Relaxed structures: Ru3CoNi4

In Ru3CoNi4, one Ni atom in 16 (next to 4 Ni and 8 Ru) was replaced by Cu, Rh or Pt. All runs used one cell of 32 atoms, in which the atoms and the lattice relaxed.

Cu substituting for Ni (next to 4 Ni and 8 Ru) in Ru3CoNi4 (P2/m), 1 in 16, spin-polarized, relaxed in PBEsol:
{"group": "C2/m", "cell": {"a": 8.879, "b": 10.099, "c": 8.863, "beta": 110.32}, "sites": [["Co", "8j", 0.2499, 0.3753, 0.9998], ["Cu", "2c", 0, 0, 0.5], ["Ni", "2a", 0, 0, 0], ["Ni", "2b", 0, 0.5, 0], ["Ni", "2d", 0, 0.5, 0.5], ["Ni", "4g", 0, 0.2504, 0], ["Ni", "4h", 0, 0.2504, 0.5], ["Ni", "4i", 0.2496, 0.5, 0.2449], ["Ni", "4i", 0.2499, 0, 0.2456], ["Ni", "8j", 0.2498, 0.2495, 0.7546], ["Ru", "8j", 0.0007, 0.1254, 0.7546], ["Ru", "8j", 0.0007, 0.3751, 0.7525], ["Ru", "8j", 0.2483, 0.3744, 0.5007]]}

Rh substituting for Ni (next to 4 Ni and 8 Ru) in Ru3CoNi4 (P2/m), 1 in 16, spin-polarized, relaxed in PBEsol:
{"group": "C2/m", "cell": {"a": 8.897, "b": 10.14, "c": 8.875, "beta": 110.39}, "sites": [["Co", "8j", 0.2497, 0.1248, 0.0001], ["Ni", "2a", 0, 0, 0], ["Ni", "2b", 0, 0.5, 0], ["Ni", "2d", 0, 0.5, 0.5], ["Ni", "4g", 0, 0.2524, 0], ["Ni", "4h", 0, 0.2491, 0.5], ["Ni", "4i", 0.2491, 0.5, 0.2458], ["Ni", "4i", 0.2492, 0, 0.2459], ["Ni", "8j", 0.2491, 0.2502, 0.2447], ["Rh", "2c", 0, 0, 0.5], ["Ru", "8j", 0.0011, 0.1268, 0.7562], ["Ru", "8j", 0.0018, 0.375, 0.7525], ["Ru", "8j", 0.2465, 0.3734, 0.5003]]}

Pt substituting for Ni (next to 4 Ni and 8 Ru) in Ru3CoNi4 (P2/m), 1 in 16, spin-polarized, relaxed in PBEsol:
{"group": "C2/m", "cell": {"a": 8.919, "b": 10.145, "c": 8.897, "beta": 110.5}, "sites": [["Co", "8j", 0.2498, 0.125, 0.0005], ["Ni", "2a", 0, 0, 0], ["Ni", "2b", 0, 0.5, 0], ["Ni", "2d", 0, 0.5, 0.5], ["Ni", "4g", 0, 0.2531, 0], ["Ni", "4h", 0, 0.2503, 0.5], ["Ni", "4i", 0.2476, 0.5, 0.2433], ["Ni", "4i", 0.2497, 0, 0.2456], ["Ni", "8j", 0.2495, 0.2505, 0.2447], ["Pt", "2c", 0, 0, 0.5], ["Ru", "8j", 0.0006, 0.1274, 0.7581], ["Ru", "8j", 0.0016, 0.3751, 0.7524], ["Ru", "8j", 0.2448, 0.3728, 0.5009]]}
